Crystal record: CuAlO2 (Pna21)

The starting structure is that of LiGaO2 (Pna2_1), with Ga replaced by Al and Li replaced by Cu.

Structure relaxed by PBEsol in the program VASP. Also run on that structure: the hybrid HSE06 (VASP), r2SCAN (VASP) and PW91 (GPAW).

Computing times, on virtual CPUs of a shared server
Method | k-points | One run
PBEsol (VASP) | 5×4×5 | not given
PW91 (GPAW) | 5×4×5 | 3.9 min on 2 CPUs
r2SCAN (VASP) | 5×4×5 | not given
HSE06 (VASP) | 3×2×3 | not given
One run is the wall time to compute the 16-atom cell from scratch, at fixed geometry with those k-points, plus any analysis of its bands, orbitals and charges, which differs between methods.

In PW91, the valence edge lies off the points of symmetry and was only roughly located, which at times puts the hole mass 10% or more off.

data_CuAlO2
_symmetry_space_group_name_H-M 'Pna21'
_symmetry_Int_Tables_number 33
_cell_length_a 5.21
_cell_length_b 6.326
_cell_length_c 5.296
_cell_angle_alpha 90
_cell_angle_beta 90
_cell_angle_gamma 90
loop_
_atom_site_label
_atom_site_fract_x
_atom_site_fract_y
_atom_site_fract_z
O1 0.0475 0.0935 0.3244
O2 0.0831 0.6423 0.4142
Al1 0.0866 0.1208 0.9941
Cu1 0.0514 0.6673 0.0405

Al has 4 O at 1.77 to 1.79 Å; Cu has 4 O at 1.97 to 2.43 Å.

Property | Method and value
Band gap (eV) | PBEsol gives 0.59, HSE06 gives 2.15, r2SCAN gives 0.88, PW91 gives 0.66
Formation energy (eV/atom) | PBEsol gives −1.947
Volume per atom (Å³) | PBEsol gives 10.91
Harmonic-mean electron mass (m_e) | PBEsol gives 0.615, PW91 gives 0.608
Harmonic-mean hole mass (m_e) | PW91 gives 5.76

In PBEsol the valence edge is mainly Cu d. The force field rigid-ion Morse disagrees on the volume per atom, giving 9.25 Å³. The machine-learned potential SevenNet-0 has no result, as it relaxes the crystal to another structure.

A sample of this composition has been made, with a cell that fits R-3m (Kang et al., 2024).